Sn4PbGe3Se2Te6 (Pm)

Sn4PbGe3Se2Te6 was derived from Sn2Ge2SeTe3 (R3m; itself made from GeTe by substitution) by replacing 25% of the Ge by Pb in an ordered pattern.

Method
The geometry is from PBEsol (VASP, 500 eV cutoff) under symmetry constraints. Single-point runs followed with the hybrid HSE06 (VASP). Values from the machine-learned potential PET-MAD-S 1.6 follow a separate relaxation.

Computing times, on virtual CPUs of a shared AMD EPYC server
Method | k-points | One run
PBEsol (VASP) | 6×4×2 | not given
r2SCAN (GPAW) | 6×4×2 | 9.8 min on 8 CPUs
PBE0 (VASP) | 3×2×1 | not given
HSE06 (VASP) | 3×2×1 | not given
PET-MAD-S 1.6 | n/a | under 1 s on 1 CPU
One run is the wall time to compute the 16-atom cell from scratch, at fixed geometry with those k-points, plus any analysis of its bands, orbitals and charges, which differs between methods.

Spin-orbit coupling is left out of the properties listed below, though the crystal holds Pb and Te.

Structure
The crystal is monoclinic (Pm). Its primitive cell in extended XYZ format, in Å:
16
Lattice="4.2884 0 0 0 -7.4629 0.0034 0 2.4942 -14.2186" pbc="T T T"
Pb 2.144 1.237 -7.084
Ge 0 -2.521 -7.249
Ge 0 -0.018 -10.687
Ge 2.144 -3.717 -10.651
Se 0 -0.038 -5.261
Se 2.144 -3.667 -5.357
Sn 0 -7.449 -0.034
Sn 2.144 -1.242 -14.215
Sn 0 -4.931 -3.873
Sn 2.144 -1.265 -3.801
Te 2.144 -6.201 -1.775
Te 0 -2.489 -1.749
Te 0 -4.847 -8.878
Te 2.144 -1.37 -8.79
Te 2.144 1.231 -12.146
Te 0 -2.462 -12.172

Properties
Property | PBEsol | HSE06 | PET-MAD-S 1.6
Band gap (eV) | 0.19 | 0.44 | n/a
Formation energy (eV/atom) | −0.250 | n/a | −0.240
Volume per atom (Å³) | 28.44 | n/a | 30.40
Bulk modulus (GPa) | n/a | n/a | 29

The PBEsol gap is so narrow that the bands may be crossed or inverted.

Stability
At 0 K, PET-MAD-S 1.6 finds no imaginary vibration in a supercell of 32 atoms. Its PBEsol energy of mixing from Sn2Ge2SeTe3 and Sn2Pb2SeTe3 in the R3m structure is +4 meV/atom.